Relaxed structures: SnSSe

Sheets with different numbers of (100) layers were taken from layered SnSSe, stacked as in the bulk. Indices refer to the conventional cell of the ordered crystal (P21/m). On the hexagonal axes of the simpler crystal in which S and Se aren't told apart, (100) is of the type {0001}. Each sheet stands free in vacuum, and its atoms and in-plane lattice relaxed.

A sheet of SnSSe (P21/m), 3 layers, relaxed in PBE+D3(BJ) (VASP):
18
Lattice="3.7528 0 0 0 6.4842 0 0 0 28.0646" pbc="T T F"
Se 0.938 5.943 6.45
S 2.815 2.723 6.603
Sn 0.938 1.653 8.051
Sn 2.815 4.847 8.084
S 0.938 3.775 9.533
Se 2.815 0.558 9.682
Se 0.938 5.87 12.424
S 2.815 2.673 12.562
Sn 0.938 1.593 14.001
Sn 2.815 4.784 14.064
S 0.938 3.704 15.502
Se 2.815 0.507 15.64
Se 0.938 5.819 18.383
S 2.815 2.601 18.532
Sn 0.938 1.53 19.981
Sn 2.815 4.724 20.014
S 0.938 3.654 21.462
Se 2.815 0.434 21.614
